Ta3Al5 (Pmmm)

The starting structure is that of Ti3Al5 (Pmmm), with Ti replaced by Ta.

Method
The geometry is from PBE (GPAW, 450 eV cutoff) under symmetry constraints. Values from the machine-learned potential PET-OMAD-S follow a separate relaxation.

Computing times, on virtual CPUs of a shared server
Method | k-points | One run
PBE (GPAW) | 10×9×5 | 2.3 min on 2 CPUs
r2SCAN (VASP) | 10×9×5 | not given
PET-OMAD-S | n/a | under 1 s on 1 CPU
One run is the wall time to compute the 8-atom cell from scratch, at fixed geometry with those k-points, plus any analysis of its bands, orbitals and charges, which differs between methods.

The density of states is a broadened average over interpolated bands, and can be 20% or more from the value at the Fermi level itself. The k-mesh alone can make changes of about 3% in the density of states, so its trend here is hardly resolved.

Properties
Formation energy (eV/atom): PBE gives −0.223, PET-OMAD-S gives −0.244
Volume per atom (Å³): PBE gives 16.42, PET-OMAD-S gives 15.95
Bulk modulus (GPa): PET-OMAD-S gives 143
Density of states at E_F (states/eV per atom): PBE gives 0.51

It has no band gap in PBE, and the states at the Fermi level are mainly Ta d. The force field EAM has no result, as it relaxes the parent to another structure.

Stability
At 0 K, PET-OMAD-S finds no imaginary vibration in a supercell of 32 atoms.

Structure
The crystal is orthorhombic (Pmmm). Its primitive cell in extended XYZ format, in Å:
8
Lattice="0 3.8764 0 4.0771 0 0 0 0 -8.3098" pbc="T T T"
Al 0 0 0
Al 0 0 -4.155
Al 2.039 1.938 -4.155
Al 0 1.938 -2.004
Al 0 1.938 -6.306
Ta 2.039 0 -2.221
Ta 2.039 0 -6.089
Ta 2.039 1.938 0